Computed properties of Ag4In2SnSb (Pmm2)

The starting structure is that of Ag3Sn (Pmmn), with 1/3 of the Ag replaced by In and 1/2 of the Sn replaced by Sb in one ordered arrangement.

Method
PBE: plane-wave DFT (VASP), gave the structure
MACE-MPA-0: machine-learned potential, relaxed for itself
LAK: meta-GGA DFT (VASP), relaxed for itself

Computing times, on virtual CPUs of a shared server
Method | k-points | One run
PBE (VASP) | 9×6×6 | 2.5 min on 2 CPUs
LAK (VASP) | 9×6×6 | 2.7 min on 12 CPUs
MACE-MPA-0 | n/a | under 1 s on 1 CPU
One run is the wall time to compute the 8-atom cell from scratch, at fixed geometry with those k-points, plus any analysis of its bands, orbitals and charges, which differs between methods.

The density of states is a broadened average over interpolated bands, and can be 20% or more from the value at the Fermi level itself.

Structure
The crystal is orthorhombic (Pmm2). Its primitive cell in extended XYZ format, in Å:
8
Lattice="4.5321 0 0 0 -6.1302 0 0 0 -6.5379" pbc="T T T"
Ag 2.266 0 -1.794
Ag 0 -3.065 -4.742
Ag 0 -4.504 -1.027
Ag 0 -1.627 -1.027
In 2.266 -4.636 -5.666
In 2.266 -1.494 -5.666
Sn 0 0 -3.672
Sb 2.266 -3.065 -2.558

Stability
At 0 K, local-orbital PBE+D3 in the program CP2K finds no imaginary vibration at the zone centre, though MACE-MPA-0 finds almost no stiffness against one strain. In PBE it is unstable against its elements.

Properties
Formation energy (eV/atom): PBE gives 0.059, MACE-MPA-0 gives 0.038
Volume per atom (Å³): PBE gives 22.71, MACE-MPA-0 gives 22.48, LAK gives 24.28
Density of states at E_F (states/eV per atom): PBE gives 0.39, LAK gives 0.41
Highest phonon at Γ (cm⁻¹): MACE-MPA-0 gives 134

It has no band gap in PBE.